Relaxed structures: RuIr2Cu2Al4

Films of RuIr2Cu2Al4 with (100) faces were cut to different thicknesses. Each has the bulk's composition, and bare surfaces. The in-plane lattice was held at the bulk's, and all atoms relaxed.

RuIr2Cu2Al4 (I-4m2), relaxed in PBEsol:
{"group": "I-4m2", "cell": {"a": 4.038, "c": 17.243}, "sites": [["Al", "2c", 0, 0.5, 0.25], ["Al", "2d", 0, 0.5, 0.75], ["Al", "4f", 0, 0.5, 0.5864], ["Cu", "4e", 0, 0, 0.1696], ["Ir", "4f", 0, 0.5, 0.0838], ["Ru", "2b", 0, 0, 0.5]]}

The (100) surface of RuIr2Cu2Al4 (I-4m2), 4.0 Å film, relaxed in r2SCAN:
18
Lattice="4.0487 0 0 0 17.2986 0 0 0 15.0192" pbc="T T F"
Cu 2.024 10.199 5.624
Ru 2.024 1.263 6.306
Al 0 17 6.294
Al 0 8.9 6.47
Al 0 11.811 6.731
Cu 0 14.373 6.71
Ir 2.024 15.832 6.865
Ir 0 2.347 7.077
Al 0 4.768 7.43
Al 2.024 13.418 7.589
Ir 2.024 10.997 7.942
Ir 0 7.183 8.154
Al 2.024 3.161 8.288
Cu 2.024 5.724 8.31
Al 2.024 0.251 8.549
Al 2.024 8.35 8.726
Ru 0 9.912 8.714
Cu 0 1.55 9.395

The (100) surface of RuIr2Cu2Al4 (I-4m2), 4.0 Å film, relaxed in PBEsol:
18
Lattice="4.0383 0 0 0 17.2428 0 0 0 15.0192" pbc="T T F"
Cu 2.019 10.159 5.639
Ru 2.019 1.25 6.334
Al 0 16.952 6.29
Al 0 8.851 6.432
Al 0 11.772 6.714
Cu 0 14.336 6.716
Ir 2.019 15.781 6.873
Ir 0 2.346 7.066
Al 0 4.766 7.39
Al 2.019 13.388 7.629
Ir 2.019 10.968 7.953
Ir 0 7.16 8.146
Al 2.019 3.15 8.306
Cu 2.019 5.715 8.303
Al 2.019 0.23 8.587
Al 2.019 8.331 8.729
Ru 0 9.872 8.685
Cu 0 1.538 9.38

The (100) surface of RuIr2Cu2Al4 (I-4m2), 6.1 Å film, relaxed in r2SCAN:
27
Lattice="4.0487 0 0 0 17.2986 0 0 0 17.0384" pbc="T T F"
Cu 2.024 7.069 5.879
Al 0 4.313 5.986
Al 0 8.422 6.009
Ru 2.024 0.79 6.475
Ir 0 2.006 6.569
Cu 2.024 9.584 6.665
Al 0 16.656 7.023
Al 0 11.203 7.132
Ir 0 6.279 7.234
Al 2.024 2.037 8.519
Cu 0 3.694 8.519
Al 2.024 5.109 8.519
Al 2.024 7.701 8.519
Ru 0 9.096 8.519
Ir 2.024 11.31 8.519
Al 2.024 13.64 8.519
Cu 0 14.749 8.519
Ir 2.024 16.253 8.519
Ir 0 6.279 9.804
Al 0 11.203 9.906
Al 0 16.656 10.015
Cu 2.024 9.584 10.373
Ir 0 2.006 10.469
Ru 2.024 0.79 10.563
Al 0 8.422 11.03
Al 0 4.313 11.053
Cu 2.024 7.069 11.16

The (100) surface of RuIr2Cu2Al4 (I-4m2), 6.1 Å film, relaxed in PBEsol:
27
Lattice="4.0383 0 0 0 17.2428 0 0 0 17.0384" pbc="T T F"
Cu 2.019 7.034 5.889
Al 0 4.286 5.99
Al 0 8.403 6.003
Ru 2.019 0.747 6.496
Ir 0 1.991 6.626
Cu 2.019 9.557 6.664
Al 0 16.565 6.974
Al 0 11.2 7.127
Ir 0 6.265 7.239
Al 2.019 2.043 8.519
Cu 0 3.706 8.519
Al 2.019 5.096 8.519
Al 2.019 7.685 8.519
Ru 0 9.077 8.519
Ir 2.019 11.255 8.519
Al 2.019 13.602 8.519
Cu 0 14.719 8.519
Ir 2.019 16.256 8.519
Ir 0 6.265 9.799
Al 0 11.2 9.912
Al 0 16.565 10.065
Ir 0 1.991 10.412
Cu 2.019 9.557 10.374
Ru 2.019 0.747 10.542
Al 0 4.286 11.048
Al 0 8.403 11.035
Cu 2.019 7.034 11.149

The (100) surface of RuIr2Cu2Al4 (I-4m2), 8.1 Å film, relaxed in r2SCAN:
36
Lattice="4.0487 0 0 0 17.2986 0 0 0 19.0575" pbc="T T F"
Cu 2.024 9.486 5.677
Al 0 8.023 5.78
Cu 2.024 5.674 6.319
Al 0 10.508 6.772
Al 0 4.004 6.868
Cu 0 14.735 7.083
Al 2.024 13.129 7.289
Ru 2.024 0.702 7.58
Ir 0 6.327 7.628
Al 2.024 8.079 7.638
Ir 2.024 10.853 8.02
Ir 0 1.992 8.128
Ir 2.024 15.278 8.507
Al 0 16.808 8.641
Ru 0 8.815 8.87
Al 2.024 5.697 9.152
Cu 0 4.253 9.325
Al 2.024 2.677 9.517
Al 0 11.326 9.541
Cu 2.024 12.902 9.732
Al 0 14.346 9.905
Ru 2.024 0.166 10.187
Al 2.024 8.159 10.416
Ir 0 6.629 10.551
Ir 2.024 10.641 10.93
Ir 0 2.204 11.038
Ir 2.024 14.976 11.43
Al 0 16.728 11.42
Ru 0 9.351 11.478
Al 0 4.48 11.769
Cu 2.024 6.085 11.974
Al 2.024 12.653 12.19
Al 2.024 1.859 12.286
Cu 0 14.323 12.739
Al 2.024 16.672 13.277
Cu 0 0.836 13.38

The (100) surface of RuIr2Cu2Al4 (I-4m2), 8.1 Å film, relaxed in PBEsol:
36
Lattice="4.0383 0 0 0 17.2428 0 0 0 19.0575" pbc="T T F"
Al 0 8.387 5.946
Cu 2.019 9.826 6.004
Cu 2.019 5.672 6.309
Al 0 4.091 6.624
Al 0 10.877 7.114
Cu 0 14.229 7.28
Ru 2.019 0.59 7.498
Al 2.019 12.846 7.476
Ir 0 6.426 7.568
Ir 0 1.925 7.697
Al 2.019 8.062 7.697
Ir 2.019 10.627 8.547
Al 0 16.637 8.503
Ir 2.019 15.118 8.602
Ru 0 8.759 8.993
Al 2.019 2.664 9.089
Cu 0 4.2 9.068
Al 2.019 5.628 9.065
Al 0 11.285 9.969
Cu 2.019 12.822 9.989
Al 0 14.249 9.993
Ru 2.019 0.137 10.065
Ir 0 2.006 10.51
Ir 0 6.497 10.455
Al 2.019 8.015 10.555
Ir 2.019 10.546 11.36
Al 0 16.684 11.361
Ir 2.019 15.047 11.489
Al 0 4.224 11.581
Ru 0 9.211 11.56
Cu 2.019 5.607 11.778
Al 2.019 2.256 11.944
Al 2.019 12.713 12.434
Cu 0 14.293 12.749
Cu 0 1.205 13.054
Al 2.019 17.009 13.111
